Relaxed structures: TiS2

In TiS2, one Ti atom in 16 was replaced by Si, Rh or Ba. All runs used one cell of 48 atoms, in which the atoms and the lattice relaxed.

TiS2 (Fd-3m), relaxed in HSE06:
{"group": "Fd-3m", "origin": 2, "cell": {"a": 9.802}, "sites": [["S", "32e", 0.0032, 0.0032, 0.7468], ["Ti", "16d", 0, 0, 0.5]]}

Si substituting for Ti in TiS2 (Fd-3m), 1 in 16, relaxed in r2SCAN:
{"group": "R-3m", "cell": {"a": 13.842, "c": 16.993}, "sites": [["S", "6c", 0, 0, 0.2512], ["S", "18h", 0.0001, 0.5001, 0.7472], ["S", "18h", 0.0779, 0.1558, 0.4196], ["S", "18h", 0.085, 0.17, 0.9173], ["S", "36i", 0.0025, 0.2511, 0.7491], ["Si", "3b", 0, 0, 0.5], ["Ti", "9d", 0, 0.5, 0.5], ["Ti", "18f", 0, 0.2498, 0], ["Ti", "18h", 0.0836, 0.1672, 0.6683]]}

Si substituting for Ti in TiS2 (Fd-3m), 1 in 16, relaxed in PBEsol:
{"group": "R-3m", "cell": {"a": 13.591, "c": 16.675}, "sites": [["S", "6c", 0, 0, 0.2478], ["S", "18h", 0.0006, 0.5003, 0.2506], ["S", "18h", 0.0795, 0.1589, 0.4194], ["S", "18h", 0.0833, 0.1665, 0.9166], ["S", "36i", 0.001, 0.2509, 0.2496], ["Si", "3b", 0, 0, 0.5], ["Ti", "9d", 0, 0.5, 0.5], ["Ti", "18f", 0, 0.2498, 0], ["Ti", "18h", 0.0837, 0.1674, 0.6694]]}

Si substituting for Ti in TiS2 (Fd-3m), 1 in 16, relaxed in r2SCANh:
{"group": "R-3m", "cell": {"a": 13.868, "c": 16.954}, "sites": [["S", "6c", 0, 0, 0.252], ["S", "18h", 0.0005, 0.5002, 0.7469], ["S", "18h", 0.0777, 0.1554, 0.4196], ["S", "18h", 0.0854, 0.1708, 0.9174], ["S", "36i", 0.0033, 0.2515, 0.7488], ["Si", "3b", 0, 0, 0.5], ["Ti", "9d", 0, 0.5, 0.5], ["Ti", "18f", 0, 0.25, 0], ["Ti", "18h", 0.0835, 0.1669, 0.6675]]}

Si substituting for Ti in TiS2 (Fd-3m), 1 in 16, relaxed in HSE06:
{"group": "R-3m", "cell": {"a": 13.846, "c": 16.94}, "sites": [["S", "6c", 0, 0, 0.2519], ["S", "18h", 0.0004, 0.5002, 0.7467], ["S", "18h", 0.0775, 0.1551, 0.4195], ["S", "18h", 0.0855, 0.1709, 0.9174], ["S", "36i", 0.0034, 0.2516, 0.7489], ["Si", "3b", 0, 0, 0.5], ["Ti", "9d", 0, 0.5, 0.5], ["Ti", "18f", 0, 0.25, 0], ["Ti", "18h", 0.0835, 0.1669, 0.6677]]}

Rh substituting for Ti in TiS2 (Fd-3m), 1 in 16, relaxed in r2SCAN:
{"group": "R-3m", "cell": {"a": 13.875, "c": 16.847}, "sites": [["Rh", "3b", 0, 0, 0.5], ["S", "6c", 0, 0, 0.2557], ["S", "18h", 0.0016, 0.5008, 0.7492], ["S", "18h", 0.0827, 0.1654, 0.4187], ["S", "18h", 0.085, 0.1701, 0.9175], ["S", "36i", 0.0038, 0.2508, 0.7484], ["Ti", "9d", 0, 0.5, 0.5], ["Ti", "18f", 0, 0.2514, 0], ["Ti", "18h", 0.0821, 0.1643, 0.661]]}

Rh substituting for Ti in TiS2 (Fd-3m), 1 in 16, relaxed in PBEsol:
{"group": "R-3m", "cell": {"a": 13.62, "c": 16.464}, "sites": [["Rh", "3b", 0, 0, 0.5], ["S", "6c", 0, 0, 0.2544], ["S", "18h", 0.0024, 0.5012, 0.7523], ["S", "18h", 0.0832, 0.1665, 0.9166], ["S", "18h", 0.0853, 0.1706, 0.4205], ["S", "36i", 0.0006, 0.2486, 0.7489], ["Ti", "9d", 0, 0.5, 0.5], ["Ti", "18f", 0, 0.2513, 0], ["Ti", "18h", 0.0821, 0.1641, 0.6596]]}

Rh substituting for Ti in TiS2 (Fd-3m), 1 in 16, relaxed in HSE06:
{"group": "R-3m", "cell": {"a": 13.836, "c": 16.782}, "sites": [["Rh", "3b", 0, 0, 0.5], ["S", "6c", 0, 0, 0.2557], ["S", "18h", 0.0014, 0.5007, 0.749], ["S", "18h", 0.0825, 0.1649, 0.4185], ["S", "18h", 0.0852, 0.1704, 0.9177], ["S", "36i", 0.0041, 0.2509, 0.7484], ["Ti", "9d", 0, 0.5, 0.5], ["Ti", "18f", 0, 0.2516, 0], ["Ti", "18h", 0.0819, 0.1639, 0.661]]}

Ba substituting for Ti in TiS2 (Fd-3m), 1 in 16, relaxed in r2SCAN:
48
Lattice="0.2051 0.1546 9.968 10.0628 0.2026 0.2023 0.2054 9.9674 0.1548" pbc="T T T"
S 3.846 1.232 1.335
S 6.431 3.715 1.321
S 1.257 3.77 1.269
S 3.723 6.311 1.279
Ti 8.94 3.954 1.429
Ti 1.362 6.258 1.356
Ti 3.937 8.824 1.414
Ti 6.335 1.327 1.455
S 1.493 8.752 1.499
S 8.833 1.452 1.554
S 8.979 6.335 1.563
S 6.404 8.886 1.62
S 6.07 5.951 3.21
Ti 3.722 6.085 3.721
S 1.33 1.241 3.8
S 1.331 6.316 3.756
S 6.481 1.317 3.866
Ti 8.948 1.526 3.927
S 3.832 3.661 3.857
Ti 6.267 3.714 3.866
S 8.732 3.892 3.898
S 3.941 8.542 3.873
Ti 1.515 8.795 3.91
S 9.152 9.034 4.366
Ba 6.556 6.968 5.929
S 3.657 6.153 6.099
S 6.29 3.85 6.186
Ti 1.46 1.381 6.291
Ti 3.933 3.86 6.252
S 3.907 1.379 6.419
S 9.163 1.663 6.443
S 1.443 3.788 6.374
S 1.7 8.952 6.392
S 9.447 6.811 6.76
Ti 9.369 9.19 6.825
S 7.019 9.69 6.95
S 3.953 3.897 8.727
S 1.567 1.472 8.784
Ti 3.947 1.511 8.798
Ti 1.515 3.929 8.776
S 1.588 6.333 8.922
S 6.455 1.622 9.04
S 9.14 4.182 9.013
S 4.357 9.011 9.015
S 6.802 6.722 9.053
Ti 9.159 6.658 9.05
Ti 6.823 9.042 9.186
S 9.257 9.053 9.248
